Relaxed structures: VCrFe

In VCrFe, every Cr atom was replaced by Mn, Co, Mo or W. Each began in the structure of VCrFe, and the atoms and the lattice relaxed within its symmetry.

VCrFe (P4/nmm), spin-polarized, relaxed in PBEsol (VASP):
{"group": "P4/nmm", "origin": 2, "cell": {"a": 2.852, "c": 8.47}, "sites": [["Cr", "2c", 0.25, 0.25, 0.4201], ["Fe", "2c", 0.25, 0.25, 0.0842], ["V", "2c", 0.25, 0.25, 0.7561]]}

VCrFe (P4/nmm), spin-polarized, relaxed in LDA (GPAW):
{"group": "P4/nmm", "origin": 2, "cell": {"a": 2.823, "c": 8.365}, "sites": [["Cr", "2c", 0.25, 0.25, 0.4207], ["Fe", "2c", 0.25, 0.25, 0.0874], ["V", "2c", 0.25, 0.25, 0.7579]]}

VCrFe (P4/nmm), spin-polarized, relaxed in TM (VASP) (doubtful):
{"group": "P4/nmm", "origin": 2, "cell": {"a": 2.868, "c": 8.54}, "sites": [["Cr", "2c", 0.25, 0.25, 0.421], ["Fe", "2c", 0.25, 0.25, 0.0826], ["V", "2c", 0.25, 0.25, 0.7549]]}

VCrFe (P4/nmm), spin-polarized, relaxed in LAK (VASP) (doubtful):
{"group": "P4/nmm", "origin": 2, "cell": {"a": 2.944, "c": 8.88}, "sites": [["Cr", "2c", 0.25, 0.25, 0.4215], ["Fe", "2c", 0.25, 0.25, 0.0836], ["V", "2c", 0.25, 0.25, 0.7489]]}

VMnFe (P4/nmm), spin-polarized, relaxed in LAK (VASP) (doubtful):
{"group": "P4/nmm", "origin": 2, "cell": {"a": 3.092, "c": 9.119}, "sites": [["Fe", "2c", 0.25, 0.25, 0.0807], ["Mn", "2c", 0.25, 0.25, 0.3976], ["V", "2c", 0.25, 0.25, 0.7608]]}

VCoFe (P4/nmm), spin-polarized, relaxed in LDA (GPAW):
{"group": "P4/nmm", "origin": 2, "cell": {"a": 2.857, "c": 7.994}, "sites": [["Co", "2c", 0.25, 0.25, 0.4067], ["Fe", "2c", 0.25, 0.25, 0.0838], ["V", "2c", 0.25, 0.25, 0.7407]]}

VCoFe (P4/nmm), spin-polarized, relaxed in LAK (VASP) (doubtful):
{"group": "P4/nmm", "origin": 2, "cell": {"a": 2.991, "c": 8.635}, "sites": [["Co", "2c", 0.25, 0.25, 0.4198], ["Fe", "2c", 0.25, 0.25, 0.0839], ["V", "2c", 0.25, 0.25, 0.7491]]}

VWFe (P4/nmm), spin-polarized, relaxed in TM (VASP) (doubtful):
{"group": "P4/nmm", "origin": 2, "cell": {"a": 3.027, "c": 8.808}, "sites": [["Fe", "2c", 0.25, 0.25, 0.0769], ["V", "2c", 0.25, 0.25, 0.7704], ["W", "2c", 0.25, 0.25, 0.408]]}

VWFe (P4/nmm), spin-polarized, relaxed in LAK (VASP) (doubtful):
{"group": "P4/nmm", "origin": 2, "cell": {"a": 3.087, "c": 9.108}, "sites": [["Fe", "2c", 0.25, 0.25, 0.0795], ["V", "2c", 0.25, 0.25, 0.7608], ["W", "2c", 0.25, 0.25, 0.412]]}

VMoFe (P4/nmm), held on the lattice of VCrFe, spin-polarized, relaxed in PBEsol (VASP):
{"group": "P4/nmm", "origin": 2, "cell": {"a": 2.852, "c": 8.47}, "sites": [["Fe", "2c", 0.25, 0.25, 0.0786], ["Mo", "2c", 0.25, 0.25, 0.4067], ["V", "2c", 0.25, 0.25, 0.7751]]}

VMoFe (P4/nmm), held on the lattice of VCrFe, spin-polarized, relaxed in LDA (GPAW):
{"group": "P4/nmm", "origin": 2, "cell": {"a": 2.824, "c": 8.365}, "sites": [["Fe", "2c", 0.25, 0.25, 0.0815], ["Mo", "2c", 0.25, 0.25, 0.4066], ["V", "2c", 0.25, 0.25, 0.7773]]}

VMoFe (P4/nmm), held on the lattice of VCrFe, spin-polarized, relaxed in LAK (VASP) (doubtful):
{"group": "P4/nmm", "origin": 2, "cell": {"a": 2.944, "c": 8.88}, "sites": [["Fe", "2c", 0.25, 0.25, 0.0777], ["Mo", "2c", 0.25, 0.25, 0.4089], ["V", "2c", 0.25, 0.25, 0.7661]]}
